Trigonal BaMn6CoO12 from first principles

The starting structure is that of SrMn7O12 (R-3), with the Mn on one of its sites replaced by Co, and Sr replaced by Ba.

Method
VASP relaxed the atoms and the lattice in PBE+U, with PBE PAW potentials (O, Mn_pv, Co, Ba_sv_GW), a 520 eV cutoff, Gaussian smearing of 0.05 eV, U = 3.9 eV on Mn d, U = 3.32 eV on Co d and 4×4×4 k-points along the computed cell's own vectors. r2SCAN was run once at that geometry, with no U, from the same starting spins. The spins are collinear and spin–orbit coupling is left out, so no moment has an orbital part. An atom's moment is the part within a sphere round it, so the atoms' moments needn't add up to the cell's. In a test, such moments on V to Ni lay typically 0.2 to 0.4 μB from measured ordered moments. In a test, a search of spin orders like the one below ended with antiparallel spins for three in four known antiferromagnets, and with parallel ones for seven in eight ferromagnets.

Computing times, on virtual CPUs of a shared Intel Xeon server
Method | k-points | Work | Runs | Total CPU time
PBE+U (VASP) | 4×4×4 | 1 cell of 20 atoms, relaxed | 12 | 18 h
r2SCAN (VASP) | 4×4×4 | 1 cell of 20 atoms, fixed geometry | 1 | 48 min
A total includes any relaxation, mostly from another method's geometry, and further runs for band edges, spin states, other properties or references, whose cells and meshes can differ.

In a metal, r2SCAN tends to overstate moments. The PBE+U formation energy is against the pure elements, each relaxed by the same method but with no U on Mn or Co. It includes the fitted corrections of Wang et al. (2021) that the Materials Project uses: −0.687 eV for each O, −1.668 eV for each Mn and −1.638 eV for each Co. In a test on known compounds, such values lay typically 0.05 eV per atom from measured enthalpies, and over 0.18 in one case of ten. It doesn't show whether the crystal is stable against other compounds.

Results
Property | Method and value
Net spin moment of the 20-atom cell | PBE+U gives 25.00 μB, r2SCAN gives 25.01 μB
Formation energy | PBE+U gives −2.013 eV/atom
Volume | PBE+U gives 10.76 Å³ per atom

In PBE+U the state given has parallel spins, and no gap or one of under 0.1 eV. Its spins started with sizes of 5 μB on Mn and 4 μB on Co. The crystal was first relaxed from a start with parallel spins, and two other patterns of signs were then tried at that geometry. The first state is the one given. The nearest other had antiparallel spins that don't cancel, with a net moment of 1.00 μB for this cell, and lay 57 meV per atom of Co or Mn above it. An order that wasn't tried may lie lower. The same was done from low starting moments on Co, which ended 27 meV per atom higher, with up to 0.3 μB on Co. The relaxation kept the symmetry of the atoms and their starting spins. Any distortions of under 0.02 Å were then averaged out.

Structure
The crystal is trigonal, R-3 (No. 148, hexagonal axes), with a = 10.728 Å, c = 6.480 Å. These and the sites are of the conventional cell, and the computed one has 20 atoms.

Element | Site | Position | Spin moment in PBE+U (μB) | Spin moment in r2SCAN (μB)
O | 18f | 0.0434, 0.2677, 0.0887 | −0.10 | −0.02
O | 18f | 0.1752, 0.1545, 0.3294 | −0.05 | 0.03
Mn | 9e | 0, 1/2, 0 | 3.97 | 3.84
Mn | 9d | 0, 1/2, 1/2 | 3.59 | 3.34
Co | 3b | 0, 0, 1/2 | 2.61 | 2.57
Ba | 3a | 0, 0, 0 | 0.01 | 0.01